Relaxed structures: CuPd6AuSn4

In CuPd6AuSn4, one Au atom in 4 was replaced by Mg or Ag. All runs used one cell of 48 atoms, in which the atoms and the lattice relaxed.

CuPd6AuSn4 (P-3m1), relaxed in PBEsol:
{"group": "P-3m1", "cell": {"a": 4.522, "c": 11.204}, "sites": [["Au", "1a", 0, 0, 0], ["Cu", "1b", 0, 0, 0.5], ["Pd", "2c", 0, 0, 0.26], ["Pd", "2d", "1/3", "2/3", 0.1106], ["Pd", "2d", "1/3", "2/3", 0.603], ["Sn", "2d", "1/3", "2/3", 0.3605], ["Sn", "2d", "1/3", "2/3", 0.8538]]}

CuPd6AuSn4 (P-3m1), relaxed in HSE06:
{"group": "P-3m1", "cell": {"a": 4.538, "c": 11.325}, "sites": [["Au", "1a", 0, 0, 0], ["Cu", "1b", 0, 0, 0.5], ["Pd", "2c", 0, 0, 0.2582], ["Pd", "2d", "1/3", "2/3", 0.3929], ["Pd", "2d", "1/3", "2/3", 0.8854], ["Sn", "2d", "1/3", "2/3", 0.1447], ["Sn", "2d", "1/3", "2/3", 0.6368]]}

CuPd6AuSn4 (P-3m1), relaxed in HSEsol:
{"group": "P-3m1", "cell": {"a": 4.492, "c": 11.199}, "sites": [["Au", "1a", 0, 0, 0], ["Cu", "1b", 0, 0, 0.5], ["Pd", "2c", 0, 0, 0.2582], ["Pd", "2d", "1/3", "2/3", 0.393], ["Pd", "2d", "1/3", "2/3", 0.8858], ["Sn", "2d", "1/3", "2/3", 0.1447], ["Sn", "2d", "1/3", "2/3", 0.6367]]}

Mg substituting for Au in CuPd6AuSn4 (P-3m1), 1 in 4, relaxed in r2SCAN:
{"group": "P-3m1", "cell": {"a": 9.116, "c": 11.274}, "sites": [["Au", "3e", 0, 0.5, 0], ["Cu", "1b", 0, 0, 0.5], ["Cu", "3f", 0, 0.5, 0.5], ["Mg", "1a", 0, 0, 0], ["Pd", "2c", 0, 0, 0.2495], ["Pd", "2d", "1/3", "2/3", 0.3621], ["Pd", "2d", "1/3", "2/3", 0.8647], ["Pd", "6i", 0.0118, 0.5059, 0.736], ["Pd", "6i", 0.1618, 0.3237, 0.5949], ["Pd", "6i", 0.1619, 0.3239, 0.1027], ["Sn", "2d", "1/3", "2/3", 0.1221], ["Sn", "2d", "1/3", "2/3", 0.6137], ["Sn", "6i", 0.167, 0.3339, 0.3538], ["Sn", "6i", 0.1678, 0.3357, 0.8481]]}

Mg substituting for Au in CuPd6AuSn4 (P-3m1), 1 in 4, relaxed in PBEsol:
{"group": "P-3m1", "cell": {"a": 9.065, "c": 11.168}, "sites": [["Au", "3e", 0, 0.5, 0], ["Cu", "1b", 0, 0, 0.5], ["Cu", "3f", 0, 0.5, 0.5], ["Mg", "1a", 0, 0, 0], ["Pd", "2c", 0, 0, 0.2502], ["Pd", "2d", "1/3", "2/3", 0.37], ["Pd", "2d", "1/3", "2/3", 0.8703], ["Pd", "6i", 0.0093, 0.5046, 0.7374], ["Pd", "6i", 0.1618, 0.3236, 0.1006], ["Pd", "6i", 0.162, 0.3241, 0.5938], ["Sn", "2d", "1/3", "2/3", 0.1271], ["Sn", "2d", "1/3", "2/3", 0.6182], ["Sn", "6i", 0.1669, 0.3337, 0.3522], ["Sn", "6i", 0.168, 0.3361, 0.847]]}

Mg substituting for Au in CuPd6AuSn4 (P-3m1), 1 in 4, relaxed in HSE06:
{"group": "P-3m1", "cell": {"a": 9.098, "c": 11.277}, "sites": [["Au", "3e", 0, 0.5, 0], ["Cu", "1b", 0, 0, 0.5], ["Cu", "3f", 0, 0.5, 0.5], ["Mg", "1a", 0, 0, 0], ["Pd", "2c", 0, 0, 0.2482], ["Pd", "2d", "1/3", "2/3", 0.3699], ["Pd", "2d", "1/3", "2/3", 0.8681], ["Pd", "6i", 0.0065, 0.5032, 0.7397], ["Pd", "6i", 0.1624, 0.3247, 0.1037], ["Pd", "6i", 0.1631, 0.3263, 0.5977], ["Sn", "2d", "1/3", "2/3", 0.129], ["Sn", "2d", "1/3", "2/3", 0.6207], ["Sn", "6i", 0.1668, 0.3335, 0.3553], ["Sn", "6i", 0.1681, 0.3363, 0.8486]]}

Mg substituting for Au in CuPd6AuSn4 (P-3m1), 1 in 4, relaxed in HSEsol:
{"group": "P-3m1", "cell": {"a": 9.004, "c": 11.16}, "sites": [["Au", "3e", 0, 0.5, 0], ["Cu", "1b", 0, 0, 0.5], ["Cu", "3f", 0, 0.5, 0.5], ["Mg", "1a", 0, 0, 0], ["Pd", "2c", 0, 0, 0.2486], ["Pd", "2d", "1/3", "2/3", 0.3716], ["Pd", "2d", "1/3", "2/3", 0.8697], ["Pd", "6i", 0.0058, 0.5029, 0.74], ["Pd", "6i", 0.1629, 0.3258, 0.1048], ["Pd", "6i", 0.1634, 0.3268, 0.5985], ["Sn", "2d", "1/3", "2/3", 0.13], ["Sn", "2d", "1/3", "2/3", 0.6215], ["Sn", "6i", 0.1667, 0.3334, 0.3562], ["Sn", "6i", 0.1682, 0.3363, 0.8492]]}

Ag substituting for Au in CuPd6AuSn4 (P-3m1), 1 in 4, relaxed in r2SCAN:
{"group": "P-3m1", "cell": {"a": 9.096, "c": 11.305}, "sites": [["Ag", "1a", 0, 0, 0], ["Au", "3e", 0, 0.5, 0], ["Cu", "1b", 0, 0, 0.5], ["Cu", "3f", 0, 0.5, 0.5], ["Pd", "2c", 0, 0, 0.2574], ["Pd", "2d", "1/3", "2/3", 0.3782], ["Pd", "2d", "1/3", "2/3", 0.8741], ["Pd", "6i", 0.0059, 0.503, 0.7386], ["Pd", "6i", 0.1645, 0.3291, 0.6004], ["Pd", "6i", 0.1657, 0.3314, 0.1101], ["Sn", "2d", "1/3", "2/3", 0.1346], ["Sn", "2d", "1/3", "2/3", 0.6251], ["Sn", "6i", 0.1667, 0.3335, 0.8522], ["Sn", "6i", 0.1668, 0.3336, 0.3589]]}

Ag substituting for Au in CuPd6AuSn4 (P-3m1), 1 in 4, relaxed in PBEsol:
{"group": "P-3m1", "cell": {"a": 9.044, "c": 11.2}, "sites": [["Ag", "1a", 0, 0, 0], ["Au", "3e", 0, 0.5, 0], ["Cu", "1b", 0, 0, 0.5], ["Cu", "3f", 0, 0.5, 0.5], ["Pd", "2c", 0, 0, 0.2573], ["Pd", "2d", "1/3", "2/3", 0.3811], ["Pd", "2d", "1/3", "2/3", 0.8773], ["Pd", "6i", 0.0053, 0.5027, 0.7392], ["Pd", "6i", 0.1645, 0.329, 0.5993], ["Pd", "6i", 0.1655, 0.3311, 0.1079], ["Sn", "2d", "1/3", "2/3", 0.1359], ["Sn", "2d", "1/3", "2/3", 0.627], ["Sn", "6i", 0.1667, 0.3333, 0.8518], ["Sn", "6i", 0.1668, 0.3336, 0.3573]]}

Ag substituting for Au in CuPd6AuSn4 (P-3m1), 1 in 4, relaxed in HSE06:
{"group": "P-3m1", "cell": {"a": 9.08, "c": 11.316}, "sites": [["Ag", "1a", 0, 0, 0], ["Au", "3e", 0, 0.5, 0], ["Cu", "1b", 0, 0, 0.5], ["Cu", "3f", 0, 0.5, 0.5], ["Pd", "2c", 0, 0, 0.256], ["Pd", "2d", "1/3", "2/3", 0.3825], ["Pd", "2d", "1/3", "2/3", 0.8769], ["Pd", "6i", 0.003, 0.5015, 0.7413], ["Pd", "6i", 0.1653, 0.3306, 0.6026], ["Pd", "6i", 0.166, 0.3321, 0.1112], ["Sn", "2d", "1/3", "2/3", 0.1383], ["Sn", "2d", "1/3", "2/3", 0.6298], ["Sn", "6i", 0.1667, 0.3334, 0.3597], ["Sn", "6i", 0.1668, 0.3337, 0.8527]]}

Ag substituting for Au in CuPd6AuSn4 (P-3m1), 1 in 4, relaxed in HSEsol:
{"group": "P-3m1", "cell": {"a": 8.99, "c": 11.187}, "sites": [["Ag", "1a", 0, 0, 0], ["Au", "3e", 0, 0.5, 0], ["Cu", "1b", 0, 0, 0.5], ["Cu", "3f", 0, 0.5, 0.5], ["Pd", "2c", 0, 0, 0.2559], ["Pd", "2d", "1/3", "2/3", 0.3824], ["Pd", "2d", "1/3", "2/3", 0.8771], ["Pd", "6i", 0.0029, 0.5014, 0.7414], ["Pd", "6i", 0.1654, 0.3307, 0.6033], ["Pd", "6i", 0.166, 0.332, 0.1113], ["Sn", "2d", "1/3", "2/3", 0.1382], ["Sn", "2d", "1/3", "2/3", 0.6294], ["Sn", "6i", 0.1667, 0.3334, 0.3603], ["Sn", "6i", 0.1668, 0.3336, 0.8532]]}
